Relaxed structures: Al2SeS

One point defect at a time was put into Al2SeS: S vacancy; Se-on-S antisite. The perfect cell has 32 atoms. Its lattice was held, and the atoms relaxed.

A neutral S vacancy in Al2SeS (P-6m2), 32-atom cell, relaxed in PBE+D3(BJ) (GPAW):
{"group": "P3m1", "cell": {"a": 7.278, "c": 16.009}, "sites": [["Al", "1a", 0, 0, 0.4212], ["Al", "1a", 0, 0, 0.5815], ["Al", "1b", "1/3", "2/3", 0.0759], ["Al", "1b", "1/3", "2/3", 0.9162], ["Al", "3d", 0.3064, 0.1532, 0.9162], ["Al", "3d", 0.3266, 0.1633, 0.0779], ["Al", "3d", 0.5003, 0.0006, 0.5826], ["Al", "3d", 0.5003, 0.0006, 0.4222], ["S", "1a", 0, 0, 0.1471], ["S", "3d", 0.5004, 0.0008, 0.14], ["S", "3d", 0.5014, 0.0028, 0.8561], ["Se", "1b", "1/3", "2/3", 0.3463], ["Se", "1b", "1/3", "2/3", 0.658], ["Se", "3d", 0.3318, 0.1659, 0.6588], ["Se", "3d", 0.3339, 0.167, 0.3456]]}

A neutral Se-on-S antisite in Al2SeS (P-6m2), 32-atom cell, relaxed in PBE+D3(BJ) (GPAW):
{"group": "P3m1", "cell": {"a": 7.278, "c": 16.009}, "sites": [["Al", "1a", 0, 0, 0.4193], ["Al", "1a", 0, 0, 0.5793], ["Al", "1b", "1/3", "2/3", 0.0813], ["Al", "1b", "1/3", "2/3", 0.9208], ["Al", "3d", 0.0005, 0.5003, 0.4192], ["Al", "3d", 0.0008, 0.5004, 0.5791], ["Al", "3d", 0.3349, 0.1675, 0.0818], ["Al", "3d", 0.3392, 0.1696, 0.9216], ["S", "1a", 0, 0, 0.1447], ["S", "3d", 0, 0.5, 0.8566], ["S", "3d", 0.0007, 0.5003, 0.1461], ["Se", "1a", 0, 0, 0.8475], ["Se", "1b", "1/3", "2/3", 0.343], ["Se", "1b", "1/3", "2/3", 0.6558], ["Se", "3d", 0.3333, 0.1666, 0.3434], ["Se", "3d", 0.3339, 0.167, 0.6549]]}
